Relaxed structures: Y2CuO4

In Y2CuO4 at 4 GPa, every Cu atom was replaced by Fe, Co, Zn or Cd. Each began in the structure of Y2CuO4, and the atoms and the lattice relaxed at 4 GPa within its symmetry.

Y2FeO4 (I4/mmm), at 4 GPa, spin-polarized, relaxed in PBEsol (GPAW):
{"group": "I4/mmm", "cell": {"a": 3.774, "c": 11.632}, "sites": [["Fe", "2a", 0, 0, 0], ["O", "4c", 0, 0.5, 0], ["O", "4d", 0, 0.5, 0.25], ["Y", "4e", 0, 0, 0.3467]]}

Y2CoO4 (I4/mmm), at 4 GPa, spin-polarized, relaxed in PBEsol (GPAW):
{"group": "I4/mmm", "cell": {"a": 3.75, "c": 11.587}, "sites": [["Co", "2a", 0, 0, 0], ["O", "4c", 0, 0.5, 0], ["O", "4d", 0, 0.5, 0.25], ["Y", "4e", 0, 0, 0.3481]]}

Y2ZnO4 (I4/mmm), at 4 GPa, relaxed in PBEsol (GPAW):
{"group": "I4/mmm", "cell": {"a": 3.864, "c": 11.263}, "sites": [["O", "4c", 0, 0.5, 0], ["O", "4d", 0, 0.5, 0.25], ["Y", "4e", 0, 0, 0.3494], ["Zn", "2a", 0, 0, 0]]}

Y2CdO4 (I4/mmm), at 4 GPa, relaxed in PBEsol (GPAW):
{"group": "I4/mmm", "cell": {"a": 4.055, "c": 11.131}, "sites": [["Cd", "2a", 0, 0, 0], ["O", "4c", 0, 0.5, 0], ["O", "4d", 0, 0.5, 0.25], ["Y", "4e", 0, 0, 0.3457]]}
